Relaxed structures: Ca3NSb

A uniaxial stress strained Ca3NSb along [001]. Positive strain is tensile. The atoms and the rest of the lattice relaxed, so that the only stress is the imposed one.

Ca3NSb (Pm-3m), relaxed in RPBE (SIESTA):
{"group": "Pm-3m", "cell": {"a": 4.924}, "sites": [["Ca", "3c", 0, 0.5, 0.5], ["N", "1b", 0.5, 0.5, 0.5], ["Sb", "1a", 0, 0, 0]]}

Ca3NSb (Pm-3m), -1.6% uniaxial strain along [001], relaxed in PBEsol (Quantum ESPRESSO):
{"group": "P4/mmm", "cell": {"a": 4.816, "c": 4.726}, "sites": [["Ca", "1c", 0.5, 0.5, 0], ["Ca", "2e", 0, 0.5, 0.5], ["N", "1d", 0.5, 0.5, 0.5], ["Sb", "1a", 0, 0, 0]]}

Ca3NSb (Pm-3m), -1.6% uniaxial strain along [001], relaxed in LDA (VASP):
{"group": "P4/mmm", "cell": {"a": 4.764, "c": 4.675}, "sites": [["Ca", "1c", 0.5, 0.5, 0], ["Ca", "2e", 0, 0.5, 0.5], ["N", "1d", 0.5, 0.5, 0.5], ["Sb", "1a", 0, 0, 0]]}

Ca3NSb (Pm-3m), -1.6% uniaxial strain along [001], relaxed in RPBE (SIESTA):
{"group": "P4/mmm", "cell": {"a": 4.938, "c": 4.846}, "sites": [["Ca", "1c", 0.5, 0.5, 0], ["Ca", "2e", 0, 0.5, 0.5], ["N", "1d", 0.5, 0.5, 0.5], ["Sb", "1a", 0, 0, 0]]}

Ca3NSb (Pm-3m), -0.8% uniaxial strain along [001], relaxed in PBEsol (Quantum ESPRESSO):
{"group": "P4/mmm", "cell": {"a": 4.809, "c": 4.765}, "sites": [["Ca", "1c", 0.5, 0.5, 0], ["Ca", "2e", 0, 0.5, 0.5], ["N", "1d", 0.5, 0.5, 0.5], ["Sb", "1a", 0, 0, 0]]}

Ca3NSb (Pm-3m), -0.8% uniaxial strain along [001], relaxed in LDA (VASP):
{"group": "P4/mmm", "cell": {"a": 4.757, "c": 4.713}, "sites": [["Ca", "1c", 0.5, 0.5, 0], ["Ca", "2e", 0, 0.5, 0.5], ["N", "1d", 0.5, 0.5, 0.5], ["Sb", "1a", 0, 0, 0]]}

Ca3NSb (Pm-3m), -0.8% uniaxial strain along [001], relaxed in RPBE (SIESTA):
{"group": "P4/mmm", "cell": {"a": 4.931, "c": 4.886}, "sites": [["Ca", "1c", 0.5, 0.5, 0], ["Ca", "2e", 0, 0.5, 0.5], ["N", "1d", 0.5, 0.5, 0.5], ["Sb", "1a", 0, 0, 0]]}

Ca3NSb (Pm-3m), +0.8% uniaxial strain along [001], relaxed in PBEsol (Quantum ESPRESSO):
{"group": "P4/mmm", "cell": {"a": 4.797, "c": 4.842}, "sites": [["Ca", "1c", 0.5, 0.5, 0], ["Ca", "2e", 0, 0.5, 0.5], ["N", "1d", 0.5, 0.5, 0.5], ["Sb", "1a", 0, 0, 0]]}

Ca3NSb (Pm-3m), +0.8% uniaxial strain along [001], relaxed in LDA (VASP):
{"group": "P4/mmm", "cell": {"a": 4.745, "c": 4.789}, "sites": [["Ca", "1c", 0.5, 0.5, 0], ["Ca", "2e", 0, 0.5, 0.5], ["N", "1d", 0.5, 0.5, 0.5], ["Sb", "1a", 0, 0, 0]]}

Ca3NSb (Pm-3m), +0.8% uniaxial strain along [001], relaxed in RPBE (SIESTA):
{"group": "P4/mmm", "cell": {"a": 4.918, "c": 4.964}, "sites": [["Ca", "1c", 0.5, 0.5, 0], ["Ca", "2e", 0, 0.5, 0.5], ["N", "1d", 0.5, 0.5, 0.5], ["Sb", "1a", 0, 0, 0]]}

Ca3NSb (Pm-3m), +1.6% uniaxial strain along [001], relaxed in PBEsol (Quantum ESPRESSO):
{"group": "P4/mmm", "cell": {"a": 4.791, "c": 4.88}, "sites": [["Ca", "1c", 0.5, 0.5, 0], ["Ca", "2e", 0, 0.5, 0.5], ["N", "1d", 0.5, 0.5, 0.5], ["Sb", "1a", 0, 0, 0]]}

Ca3NSb (Pm-3m), +1.6% uniaxial strain along [001], relaxed in LDA (VASP):
{"group": "P4/mmm", "cell": {"a": 4.739, "c": 4.827}, "sites": [["Ca", "1c", 0.5, 0.5, 0], ["Ca", "2e", 0, 0.5, 0.5], ["N", "1d", 0.5, 0.5, 0.5], ["Sb", "1a", 0, 0, 0]]}

Ca3NSb (Pm-3m), +1.6% uniaxial strain along [001], relaxed in RPBE (SIESTA):
{"group": "P4/mmm", "cell": {"a": 4.912, "c": 5.004}, "sites": [["Ca", "1c", 0.5, 0.5, 0], ["Ca", "2e", 0, 0.5, 0.5], ["N", "1d", 0.5, 0.5, 0.5], ["Sb", "1a", 0, 0, 0]]}

Ca3NSb (Pm-3m), +1.6% uniaxial strain along [001], other dimensions held, relaxed in PBEsol (Quantum ESPRESSO):
{"group": "P4/mmm", "cell": {"a": 4.803, "c": 4.88}, "sites": [["Ca", "1c", 0.5, 0.5, 0], ["Ca", "2e", 0, 0.5, 0.5], ["N", "1d", 0.5, 0.5, 0.5], ["Sb", "1a", 0, 0, 0]]}

Ca3NSb (Pm-3m), +1.6% uniaxial strain along [001], other dimensions held, relaxed in LDA (VASP):
{"group": "P4/mmm", "cell": {"a": 4.751, "c": 4.827}, "sites": [["Ca", "1c", 0.5, 0.5, 0], ["Ca", "2e", 0, 0.5, 0.5], ["N", "1d", 0.5, 0.5, 0.5], ["Sb", "1a", 0, 0, 0]]}

Ca3NSb (Pm-3m), +1.6% uniaxial strain along [001], other dimensions held, relaxed in RPBE (SIESTA):
{"group": "P4/mmm", "cell": {"a": 4.925, "c": 5.004}, "sites": [["Ca", "1c", 0.5, 0.5, 0], ["Ca", "2e", 0, 0.5, 0.5], ["N", "1d", 0.5, 0.5, 0.5], ["Sb", "1a", 0, 0, 0]]}
